Relaxed structures: Zr5CSb3

One point defect at a time was put into Zr5CSb3: Zr vacancy (17-fold site); O interstitial. The perfect cell has 36 atoms. Its lattice was held, and the atoms relaxed.

A neutral Zr vacancy (17-fold site) in Zr5CSb3 (P63/mcm), 36-atom cell, relaxed in r2SCAN:
{"group": "Amm2", "cell": {"a": 11.753, "b": 14.551, "c": 8.401}, "sites": [["C", "4c", 0.1232, 0, 0.0005], ["C", "4c", 0.3681, 0, 0.016], ["Sb", "2a", 0, 0, 0.4039], ["Sb", "2b", 0.5, 0, 0.4055], ["Sb", "4c", 0.2526, 0, 0.5994], ["Sb", "4d", 0, 0.2017, 0.7976], ["Sb", "4e", 0.5, 0.1925, 0.7918], ["Sb", "8f", 0.2494, 0.2031, 0.2003], ["Zr", "2a", 0, 0, 0.7788], ["Zr", "4c", 0.2437, 0, 0.2307], ["Zr", "4d", 0, 0.1116, 0.1107], ["Zr", "4e", 0.5, 0.1048, 0.102], ["Zr", "8f", 0.1247, 0.1659, 0.4989], ["Zr", "8f", 0.2528, 0.1072, 0.893], ["Zr", "8f", 0.3748, 0.1682, 0.4917]]}

A neutral Zr vacancy (17-fold site) in Zr5CSb3 (P63/mcm), 36-atom cell, relaxed in PBEsol:
{"group": "Amm2", "cell": {"a": 11.61, "b": 14.415, "c": 8.322}, "sites": [["C", "4c", 0.1232, 0, 0.0009], ["C", "4c", 0.3684, 0, 0.0147], ["Sb", "2a", 0, 0, 0.4044], ["Sb", "2b", 0.5, 0, 0.407], ["Sb", "4c", 0.2537, 0, 0.5989], ["Sb", "4d", 0, 0.2017, 0.7976], ["Sb", "4e", 0.5, 0.1912, 0.7921], ["Sb", "8f", 0.2497, 0.203, 0.2002], ["Zr", "2a", 0, 0, 0.7783], ["Zr", "4c", 0.2438, 0, 0.2307], ["Zr", "4d", 0, 0.1119, 0.1111], ["Zr", "4e", 0.5, 0.1057, 0.1041], ["Zr", "8f", 0.1248, 0.166, 0.4989], ["Zr", "8f", 0.2522, 0.1079, 0.8921], ["Zr", "8f", 0.3751, 0.1687, 0.4916]]}

A neutral O interstitial in Zr5CSb3 (P63/mcm), 36-atom cell, relaxed in r2SCAN:
37
Lattice="8.4008 0 0 -4.2004 7.2753 0 0 0 11.7529" pbc="T T T"
Sb 4.92 0.146 1.215
Zr 3.255 5.798 1.443
Zr 1.849 0.033 1.466
Zr 7.427 1.655 1.467
Sb 1.685 2.948 1.467
Sb 5.855 4.382 1.478
C 0.037 0.022 2.938
Zr 4.192 2.42 2.938
Zr 0.004 4.852 2.938
O 1.771 5.873 2.938
Zr 0.953 1.585 4.41
Sb 6.723 2.88 4.399
Zr 5.147 5.605 4.41
Zr 2.448 7.195 4.434
Sb -0.805 7.26 4.41
Sb 2.587 4.188 4.662
Zr 4.278 2.328 5.927
Zr -0.01 4.81 5.894
C -4.174 7.238 5.884
Sb 5.902 4.314 7.344
Zr -2.336 7.258 7.321
Zr -0.909 1.591 7.373
Sb 1.707 2.909 7.371
Zr 3.28 5.636 7.402
Sb 0.824 7.233 7.374
C 0.013 0.008 8.815
Zr 4.205 2.428 8.815
Zr -0.008 4.845 8.815
Zr 6.521 0.023 10.228
Sb 3.373 0.024 10.259
Zr 0.917 1.623 10.308
Sb 6.687 2.954 10.286
Sb 2.475 4.373 10.256
Zr -3.277 5.693 10.256
C -0.019 0.042 11.745
Zr 4.155 2.541 11.702
Zr -0.04 4.861 11.736

A neutral O interstitial in Zr5CSb3 (P63/mcm), 36-atom cell, relaxed in PBEsol:
37
Lattice="8.3223 0 0 -4.1612 7.2074 0 0 0 11.6101" pbc="T T T"
Sb 4.88 0.13 1.217
Zr 1.839 0.026 1.443
Zr 3.23 5.717 1.419
Zr 7.365 1.628 1.452
Sb 1.669 2.917 1.45
Sb 5.806 4.329 1.453
C 0.035 0.02 2.903
Zr 4.151 2.396 2.903
Zr -0.012 4.798 2.903
O 1.749 5.815 2.903
Zr 0.942 1.58 4.362
Sb 6.652 2.863 4.352
Zr 5.092 5.564 4.353
Zr 2.405 7.146 4.386
Sb -0.8 7.194 4.355
Sb 2.553 4.161 4.588
Zr -0.01 4.771 5.822
C -4.136 7.178 5.816
Zr 4.233 2.311 5.854
Zr -2.306 7.193 7.239
Zr -0.905 1.586 7.283
Sb 1.692 2.887 7.279
Sb 5.845 4.277 7.256
Zr 3.252 5.588 7.304
Sb 0.817 7.168 7.285
C 0.018 0.01 8.708
Zr 4.166 2.405 8.708
Zr -0.008 4.801 8.708
Sb 3.346 0.022 10.136
Zr 6.465 0.022 10.111
Sb 2.455 4.331 10.13
Zr -3.24 5.631 10.133
Zr 0.915 1.614 10.176
Sb 6.627 2.924 10.159
C -0.013 0.036 11.599
Zr 4.117 2.51 11.561
Zr -0.035 4.813 11.593
